Relaxed structures: AlCu

In AlCu, one Al atom in 15 (next to 6 Al and 6 Cu) was replaced by Si, In or Sn. All runs used one cell of 30 atoms, in which the atoms and the lattice relaxed.

AlCu (C2/m), relaxed in PBEsol:
{"group": "C2/m", "cell": {"a": 11.953, "b": 4.058, "c": 6.829, "beta": 124.78}, "sites": [["Al", "2d", 0, 0.5, 0.5], ["Al", "4i", 0.1222, 0.5, 0.2387], ["Al", "4i", 0.1551, 0, 0.851], ["Cu", "2a", 0, 0, 0], ["Cu", "4i", 0.1094, 0, 0.4463], ["Cu", "4i", 0.2419, 0.5, 0.7226]]}

Si substituting for Al (next to 6 Al and 6 Cu) in AlCu (C2/m), 1 in 15, relaxed in PBEsol:
{"group": "C2/m", "cell": {"a": 11.861, "b": 12.127, "c": 6.859, "beta": 124.62}, "sites": [["Al", "4h", 0, 0.1658, 0.5], ["Al", "4i", 0.1176, 0.5, 0.236], ["Al", "4i", 0.153, 0, 0.8477], ["Al", "8j", 0.1223, 0.1664, 0.2392], ["Al", "8j", 0.1541, 0.3344, 0.8509], ["Cu", "2a", 0, 0, 0], ["Cu", "4g", 0, 0.3323, 0], ["Cu", "4i", 0.113, 0, 0.447], ["Cu", "4i", 0.2382, 0.5, 0.7251], ["Cu", "8j", 0.1084, 0.334, 0.4469], ["Cu", "8j", 0.243, 0.1661, 0.7249], ["Si", "2d", 0, 0.5, 0.5]]}

In substituting for Al (next to 6 Al and 6 Cu) in AlCu (C2/m), 1 in 15, relaxed in PBEsol:
{"group": "C2/m", "cell": {"a": 12.026, "b": 12.248, "c": 6.856, "beta": 124.6}, "sites": [["Al", "4h", 0, 0.3325, 0.5], ["Al", "4i", 0.1261, 0, 0.0187], ["Al", "4i", 0.1548, 0.5, 0.458], ["Al", "8j", 0.1205, 0.3334, 0.0045], ["Al", "8j", 0.1555, 0.1702, 0.4605], ["Cu", "2b", 0, 0.5, 0], ["Cu", "4g", 0, 0.1662, 0], ["Cu", "4i", 0.1077, 0.5, 0.7679], ["Cu", "4i", 0.2497, 0.5, 0.2265], ["Cu", "8j", 0.1159, 0.17, 0.7856], ["Cu", "8j", 0.2413, 0.3335, 0.758], ["In", "2c", 0, 0, 0.5]]}

Sn substituting for Al (next to 6 Al and 6 Cu) in AlCu (C2/m), 1 in 15, relaxed in PBEsol:
{"group": "C2/m", "cell": {"a": 12.036, "b": 12.239, "c": 6.893, "beta": 124.8}, "sites": [["Al", "4h", 0, 0.1671, 0.5], ["Al", "4i", 0.1254, 0.5, 0.2296], ["Al", "4i", 0.1529, 0, 0.8482], ["Al", "8j", 0.1201, 0.1663, 0.2367], ["Al", "8j", 0.1549, 0.3291, 0.8503], ["Cu", "2a", 0, 0, 0], ["Cu", "4g", 0, 0.3332, 0], ["Cu", "4i", 0.1098, 0, 0.4478], ["Cu", "4i", 0.2495, 0, 0.2679], ["Cu", "8j", 0.1169, 0.3298, 0.446], ["Cu", "8j", 0.2419, 0.1664, 0.727], ["Sn", "2d", 0, 0.5, 0.5]]}

Sn substituting for Al (next to 6 Al and 6 Cu) in AlCu (C2/m), 1 in 15, relaxed in r2SCAN:
{"group": "C2/m", "cell": {"a": 12.051, "b": 12.255, "c": 6.918, "beta": 124.79}, "sites": [["Al", "4h", 0, 0.1672, 0.5], ["Al", "4i", 0.1252, 0.5, 0.2305], ["Al", "4i", 0.1529, 0, 0.8467], ["Al", "8j", 0.1198, 0.1663, 0.2379], ["Al", "8j", 0.1554, 0.3291, 0.8496], ["Cu", "2a", 0, 0, 0], ["Cu", "4g", 0, 0.3331, 0], ["Cu", "4i", 0.1096, 0, 0.4473], ["Cu", "4i", 0.2491, 0, 0.265], ["Cu", "8j", 0.1167, 0.3297, 0.4456], ["Cu", "8j", 0.2423, 0.1664, 0.7291], ["Sn", "2d", 0, 0.5, 0.5]]}
